Crystal record: NbW3S4Te4 (Pm)

This crystal was derived from NbW3Se4Te4 (Pm; itself made from WSe2 by substitution) by replacing Se by S.

How was it computed?
We optimised the atoms and lattice with plane-wave PBE+D3(BJ) in VASP, keeping the symmetry.

Computing times, on virtual CPUs of a shared server
Method | k-points | One run
PBE+D3(BJ) (VASP) | 5×9×2 | 3.3 min on 2 CPUs
r2SCAN+rVV10 (VASP) | 5×9×2 | 4.2 min on 6 CPUs
One run is the wall time to compute the 12-atom cell from scratch, at fixed geometry with those k-points, plus any analysis of its bands, orbitals and charges, which differs between methods.

The density of states is a broadened average over interpolated bands, and can be 20% or more from the value at the Fermi level itself. The orbitals' densities at the program's own Fermi level add up to more than the PBE+D3(BJ) density of states. Two such values in three are over 10% too low, and some by half. The formation energy's elemental references include the S8 molecule.

Where are the atoms?
The crystal is monoclinic (Pm). Its primitive cell in extended XYZ format, in Å:
12
Lattice="0 5.8215 -0.0006 3.3007 0 0 0 -0.002 -13.1838" pbc="T T T"
S 0 1.917 -11.583
S 1.65 4.828 -11.6
S 0 3.934 -4.786
S 0 3.938 -1.666
Nb 0 2.076 -3.218
Te 1.65 0.957 -5.136
Te 0 1.93 -8.198
Te 1.65 0.95 -1.279
Te 1.65 4.815 -8.184
W 1.65 0.931 -10.11
W 0 3.858 -10.128
W 1.65 4.784 -3.219

What does the calculation predict?
Property | PBE+D3(BJ)
Formation energy (eV/atom) | −0.529
Volume per atom (Å³) | 21.11
Density of states within 0.4 eV of E_F (states/eV per atom) | 0.29

It has no band gap in PBE+D3(BJ), and the states at the Fermi level are mainly W d, Nb d and Te p. Local-orbital optB88-vdW in the program CP2K disagrees on the volume per atom, giving 23.15 Å³.